Crystal record: Mg2CdHg2S5 (I-4m2)

The starting structure is that of CdHg4Se5 (I-4m2), with Se replaced by S and half of the Hg replaced by Mg in one ordered arrangement.

Structure relaxed by LDA in the program VASP. Also run on that structure: the hybrid HSEsol (VASP). Relaxed separately: the machine-learned potential SevenNet-l3i5+D3(BJ).

Computing times, on virtual CPUs of a shared server
Method | k-points | One run
LDA (VASP) | 6×6×6 | 2.6 min on 1 CPU
HSEsol (VASP) | 3×3×3 | 2.4 min on 6 CPUs
SevenNet-l3i5+D3(BJ) | n/a | under 1 s on 1 CPU
One run is the wall time to compute the 10-atom cell from scratch, at fixed geometry with those k-points, plus any analysis of its bands, orbitals and charges, which differs between methods.

Spin-orbit coupling is left out of the properties listed below, though the crystal holds Hg. The formation energy's elemental references include the S8 molecule.

The crystal is tetragonal (I-4m2). Its primitive cell in JSON:
{"lattice_angstrom": [[0.0, -4.0764, 0.0], [-4.0764, 0.0, 0.0], [2.0382, -2.0382, -14.1199]], "species": ["Mg", "Mg", "S", "S", "S", "S", "S", "Cd", "Hg", "Hg"], "fractional": [[0.2972, 0.7028, 0.4056], [0.7028, 0.2972, 0.5944], [0.25, 0.25, 0.5], [0.6564, 0.8436, 0.6873], [0.0511, 0.4489, 0.8978], [0.4489, 0.0511, 0.1022], [0.8436, 0.6564, 0.3127], [0.5, 0.5, 0.0], [0.8962, 0.1038, 0.2077], [0.1038, 0.8962, 0.7923]]}

Band gap (eV): LDA gives 0.84, HSEsol gives 1.92
Formation energy (eV/atom): LDA gives −0.835, SevenNet-l3i5+D3(BJ) gives −0.810
Volume per atom (Å³): LDA gives 23.46, SevenNet-l3i5+D3(BJ) gives 24.33
Bulk modulus (GPa): LDA gives 64, SevenNet-l3i5+D3(BJ) gives 56

In LDA the gap is direct; the valence edge is mainly S p; the conduction edge is mainly S s and Hg s.

At 0 K, LDA finds no imaginary vibration at the zone centre.